Relaxed structures from a DFT study of InAs (F-43m) with Mg on 3.12% of the In sites (5.6×10²⁰ cm⁻³); periodic array of neutral dopants, at the undoped r2SCAN+rVV10 lattice

They can include metastable forms, forms that only their symmetry keeps from distorting, and reference structures, such as a clean host or a free molecule. Many lattices were held, and may come from another functional.

A doped cell (32 As, 31 In and 1 Mg atoms), relaxed in r2SCAN on the undoped crystal's lattice:
64
Lattice="12.1647 0 0 0 12.1647 0 0 0 12.1647" pbc="T T T"
In 3.02 3.022 0.033
In 6.082 6.08 0.002
In 12.163 6.082 0.003
In 9.139 9.14 0.032
In 6.083 12.163 0.002
Mg 12.161 12.16 0.005
As 1.488 1.491 1.494
As 7.614 1.515 1.523
As 10.645 4.549 1.522
As 4.561 4.561 1.522
As 1.519 7.611 1.522
As 7.6 7.601 1.521
As 4.551 10.644 1.52
As 10.67 10.671 1.496
In 3.022 0.03 3.023
In 0.03 3.023 3.027
In 6.085 3.034 3.038
In 3.035 6.083 3.039
In 9.127 6.078 3.037
In 6.078 9.127 3.038
In 12.131 9.138 3.026
In 9.14 12.13 3.03
As 4.561 1.518 4.565
As 10.643 1.519 4.555
As 1.519 4.561 4.569
As 7.602 4.56 4.562
As 4.559 7.603 4.563
As 10.643 7.598 4.566
As 1.518 10.644 4.551
As 7.598 10.642 4.569
In 3.035 3.032 6.09
In 9.126 3.036 6.082
In 6.082 6.082 6.084
In 12.162 6.081 6.086
In 3.034 9.128 6.08
In 9.128 9.126 6.088
In -0.001 12.163 6.083
In 6.079 12.163 6.085
As 1.517 1.515 7.618
As 7.598 1.519 7.603
As 4.56 4.56 7.606
As 10.643 4.562 7.606
As 1.517 7.602 7.604
As 7.604 7.602 7.607
As 4.561 10.642 7.605
As 10.644 10.645 7.615
In 9.139 0.031 9.142
In 6.077 3.035 9.133
In 12.131 3.02 9.144
In 3.034 6.078 9.129
In 9.127 6.083 9.133
In 0.029 9.141 9.144
In 6.085 9.126 9.13
In 3.021 12.13 9.146
As 4.549 1.517 10.649
As 1.516 4.55 10.647
As 7.601 4.56 10.649
As 4.563 7.598 10.646
As 10.644 7.613 10.648
As 7.613 10.644 10.646
As 10.672 1.487 10.676
As 1.49 10.669 10.679
In 9.142 3.02 12.138
In 3.024 9.137 12.136
